Relaxed structures: RhPt

Films of RhPt with (10-10) faces were cut to different thicknesses. Each has the bulk's composition, and bare surfaces. Indices refer to the conventional cell of the ordered crystal (R-3m). On the cubic axes of the simpler crystal in which Rh and Pt aren't told apart, (10-10) is of the type {211}. The in-plane lattice was held at the bulk's, and all atoms relaxed.

The (10-10) surface of RhPt (R-3m), 3.9 Å film, relaxed in PBEsol:
10
Lattice="2.7292 0 0 0 13.2785 0 0 0 16.1514" pbc="T T F"
Pt 1.365 4.376 6.657
Rh 1.365 10.985 6.668
Pt 0 8.761 7.184
Rh 0 2.16 7.325
Pt 1.365 0 8.076
Rh 1.365 6.639 8.076
Rh 0 11.118 8.826
Pt 0 4.517 8.967
Rh 1.365 2.293 9.484
Pt 1.365 8.903 9.495

The (10-10) surface of RhPt (R-3m), 3.9 Å film, relaxed in r2SCAN:
10
Lattice="2.7441 0 0 0 13.3608 0 0 0 16.1514" pbc="T T F"
Pt 1.372 4.4 6.659
Rh 1.372 11.031 6.662
Pt 0 8.794 7.163
Rh 0 2.167 7.341
Pt 1.372 0 8.076
Rh 1.372 6.68 8.076
Rh 0 11.194 8.81
Pt 0 4.567 8.989
Rh 1.372 2.33 9.49
Pt 1.372 8.961 9.493

The (10-10) surface of RhPt (R-3m), 4.7 Å film, relaxed in PBEsol:
12
Lattice="2.7292 0 0 0 13.2785 0 0 0 16.9392" pbc="T T F"
Rh 1.365 10.61 6.384
Pt 1.365 13.006 7.188
Pt 0 8.606 7.275
Rh 0 1.986 7.372
Pt 1.365 4.204 7.403
Rh 1.365 6.611 8.315
Rh 0 11.094 8.624
Pt 0 0.222 9.537
Rh 1.365 2.44 9.567
Pt 1.365 9.099 9.664
Pt 0 4.698 9.751
Rh 0 7.095 10.555

The (10-10) surface of RhPt (R-3m), 4.7 Å film, relaxed in r2SCAN:
12
Lattice="2.7441 0 0 0 13.3608 0 0 0 16.9392" pbc="T T F"
Rh 1.372 10.678 6.395
Pt 1.372 13.095 7.187
Pt 0 8.654 7.259
Rh 0 2.006 7.365
Pt 1.372 4.233 7.386
Rh 1.372 6.652 8.297
Rh 0 11.162 8.642
Pt 0 0.22 9.554
Rh 1.372 2.448 9.574
Pt 1.372 9.161 9.68
Pt 0 4.719 9.752
Rh 0 7.136 10.544

The (10-10) surface of RhPt (R-3m), 5.5 Å film, relaxed in PBEsol:
14
Lattice="2.7292 0 0 0 13.2785 0 0 0 17.7271" pbc="T T F"
Pt 1.365 4.332 6.594
Rh 1.365 10.953 6.676
Rh 0 2.182 7.397
Pt 0 8.829 7.396
Pt 1.365 0 7.82
Rh 1.365 6.682 8.013
Pt 0 4.426 8.864
Rh 0 11.065 8.864
Rh 1.365 2.17 9.714
Pt 1.365 8.853 9.907
Pt 0 0.024 10.331
Rh 0 6.67 10.33
Pt 1.365 4.52 11.133
Rh 1.365 11.178 11.051

The (10-10) surface of RhPt (R-3m), 5.5 Å film, relaxed in r2SCAN:
14
Lattice="2.7441 0 0 0 13.3608 0 0 0 17.7271" pbc="T T F"
Pt 1.372 4.366 6.589
Rh 1.372 11.017 6.667
Rh 0 2.19 7.365
Pt 0 8.887 7.396
Pt 1.372 0.004 7.769
Rh 1.372 6.739 8.033
Pt 0 4.454 8.864
Rh 0 11.134 8.864
Rh 1.372 2.168 9.694
Pt 1.372 8.903 9.958
Pt 0 0.02 10.331
Rh 0 6.717 10.362
Pt 1.372 4.541 11.138
Rh 1.372 11.251 11.06
